Computed properties of YLuCu2C2 (Fmmm)

This crystal was modelled from YCoC (P42/mmc) by replacing Co by Cu, then replacing 50% of the Y by Lu in an ordered pattern.

Method
r2SCAN: meta-GGA DFT (our DFT code), gave the structure
PBEsol: plane-wave DFT (GPAW), relaxed for itself
PET-OMat-S: machine-learned potential, relaxed for itself
HSE06: hybrid DFT (our DFT code), relaxed for itself

Computing times, on virtual CPUs of a shared AMD EPYC server
Method | k-points | One run
r2SCAN (our DFT code) | 6×6×6 | 94 s on 1 CPU
r2SCAN (GPAW) | 6×6×6 | not given
PBEsol (GPAW) | 6×6×6 | not given
r2SCAN+SOC (our DFT code) | 6×6×6 | 3.5 min on 2 CPUs
HSE06 (our DFT code) | 6×6×6 | 1.8 min on 8 CPUs
PET-OMat-S | n/a | under 1 s on 1 CPU
One run is the wall time to compute the 12-atom cell from scratch, at fixed geometry with those k-points, plus any analysis of its bands, orbitals and charges, which differs between methods.

The formation energy's elemental references include diamond-cubic C.

Structure
The crystal is orthorhombic (Fmmm). Its primitive cell in POSCAR format:
YLuCu2C2
1.0
-3.7255 3.7239 0
-3.7255 -3.7239 0
3.7255 0 6.6093
C Cu Lu Y
4 4 2 2
Direct
0.25 0.75 0
0.75 0.25 0
0.0081 0.0081 0.5
0.4919 0.4919 0.5
0 0.5 0
0.5 0 0
0.25 0.75 0.5
0.75 0.25 0.5
0.1253 0.1253 0.2506
0.3747 0.3747 0.7494
0.6249 0.6249 0.2498
0.8751 0.8751 0.7502

Y has 4 C at 2.49 to 2.54 Å; Lu has 4 C at 2.44 to 2.49 Å.

Stability
At 0 K, PET-OMat-S finds no imaginary vibration in a supercell of 48 atoms. Its r2SCAN energy of mixing from YCuC and LuCuC in the P42/mmc structure is +4 meV/atom.

Properties
Property | Method and value
Formation energy (eV/atom) | r2SCAN gives −0.319, PBEsol gives −0.191, PET-OMat-S gives −0.231, HSE06 gives −0.225
Volume per atom (Å³) | r2SCAN gives 15.28, PBEsol gives 14.98, PET-OMat-S gives 15.49, HSE06 gives 15.53
Bulk modulus (GPa) | PET-OMat-S gives 121

It has no band gap in r2SCAN.